Relaxed structures: SnTi2Se6

In SnTi2Se6, every Sn atom was replaced by V, Zr, Nb or Hf. Each began in the structure of SnTi2Se6, and the atoms and the lattice relaxed within its symmetry.

SnTi2Se6 (R-3), relaxed in r2SCAN+D3(BJ)-ATM:
{"group": "R-3", "cell": {"a": 6.353, "c": 18.415}, "sites": [["Se", "18f", 0.0005, 0.3493, 0.9169], ["Sn", "3a", 0, 0, 0], ["Ti", "6c", 0, 0, 0.3344]]}

SnTi2Se6 (R-3), relaxed in HSE06+D3(BJ):
{"group": "R-3", "cell": {"a": 6.247, "c": 17.598}, "sites": [["Se", "18f", 0.0005, 0.6505, 0.913], ["Sn", "3a", 0, 0, 0], ["Ti", "6c", 0, 0, 0.334]]}

VTi2Se6 (R-3), spin-polarized, relaxed in rVV10:
{"group": "R-3", "cell": {"a": 6.116, "c": 18.232}, "sites": [["Se", "18f", 0.0002, 0.3297, 0.0854], ["Ti", "6c", 0, 0, 0.3333], ["V", "3a", 0, 0, 0]]}

VTi2Se6 (R-3), spin-polarized, relaxed in r2SCAN+D3(BJ)-ATM:
{"group": "R-3", "cell": {"a": 6.05, "c": 18.265}, "sites": [["Se", "18f", 0.0001, 0.3309, 0.0838], ["Ti", "6c", 0, 0, 0.3332], ["V", "3a", 0, 0, 0]]}

VTi2Se6 (R-3), spin-polarized, relaxed in HSE06+D3(BJ):
{"group": "R-3", "cell": {"a": 5.96, "c": 17.376}, "sites": [["Se", "18f", 0.0002, 0.3341, 0.0881], ["Ti", "6c", 0, 0, 0.3332], ["V", "3a", 0, 0, 0]]}

ZrTi2Se6 (R-3), relaxed in rVV10:
{"group": "R-3", "cell": {"a": 6.347, "c": 18.325}, "sites": [["Se", "18f", 0.0002, 0.3462, 0.9145], ["Ti", "6c", 0, 0, 0.3335], ["Zr", "3a", 0, 0, 0]]}

ZrTi2Se6 (R-3), relaxed in r2SCAN+D3(BJ)-ATM:
{"group": "R-3", "cell": {"a": 6.292, "c": 18.359}, "sites": [["Se", "18f", 0.0002, 0.6536, 0.9165], ["Ti", "6c", 0, 0, 0.3335], ["Zr", "3a", 0, 0, 0]]}

ZrTi2Se6 (R-3), relaxed in HSE06+D3(BJ):
{"group": "R-3", "cell": {"a": 6.177, "c": 17.525}, "sites": [["Se", "18f", 0.0006, 0.3475, 0.9123], ["Ti", "6c", 0, 0, 0.3336], ["Zr", "3a", 0, 0, 0]]}

NbTi2Se6 (R-3), relaxed in r2SCAN+D3(BJ)-ATM:
{"group": "R-3", "cell": {"a": 6.097, "c": 18.52}, "sites": [["Nb", "3a", 0, 0, 0], ["Se", "18f", 0.0002, 0.338, 0.9154], ["Ti", "6c", 0, 0, 0.3334]]}

HfTi2Se6 (R-3), relaxed in rVV10:
{"group": "R-3", "cell": {"a": 6.33, "c": 18.362}, "sites": [["Hf", "3a", 0, 0, 0], ["Se", "18f", 0.0002, 0.6564, 0.9148], ["Ti", "6c", 0, 0, 0.3335]]}

HfTi2Se6 (R-3), relaxed in r2SCAN+D3(BJ)-ATM:
{"group": "R-3", "cell": {"a": 6.271, "c": 18.405}, "sites": [["Hf", "3a", 0, 0, 0], ["Se", "18f", 0.0002, 0.6564, 0.9169], ["Ti", "6c", 0, 0, 0.3335]]}

HfTi2Se6 (R-3), relaxed in HSE06+D3(BJ):
{"group": "R-3", "cell": {"a": 6.168, "c": 17.571}, "sites": [["Hf", "3a", 0, 0, 0], ["Se", "18f", 0.0005, 0.6549, 0.9127], ["Ti", "6c", 0, 0, 0.3336]]}

VTi2Se6 (R-3), held on the lattice of SnTi2Se6, spin-polarized, relaxed in r2SCAN+D3(BJ):
{"group": "R-3", "cell": {"a": 6.346, "c": 18.244}, "sites": [["Se", "18f", 0.0001, 0.332, 0.0802], ["Ti", "6c", 0, 0, 0.3333], ["V", "3a", 0, 0, 0]]}

VTi2Se6 (R-3), held on the lattice of SnTi2Se6, spin-polarized, relaxed in rVV10:
{"group": "R-3", "cell": {"a": 6.488, "c": 17.935}, "sites": [["Se", "18f", 0.0001, 0.3303, 0.0821], ["Ti", "6c", 0, 0, 0.3332], ["V", "3a", 0, 0, 0]]}

VTi2Se6 (R-3), held on the lattice of SnTi2Se6, spin-polarized, relaxed in r2SCAN+D3(BJ)-ATM:
{"group": "R-3", "cell": {"a": 6.352, "c": 18.417}, "sites": [["Se", "18f", 0, 0.668, 0.0795], ["Ti", "6c", 0, 0, 0.3333], ["V", "3a", 0, 0, 0]]}

VTi2Se6 (R-3), held on the lattice of SnTi2Se6, spin-polarized, relaxed in HSE06+D3(BJ):
{"group": "R-3", "cell": {"a": 6.247, "c": 17.608}, "sites": [["Se", "18f", 0.0003, 0.3298, 0.0831], ["Ti", "6c", 0, 0, 0.3333], ["V", "3a", 0, 0, 0]]}
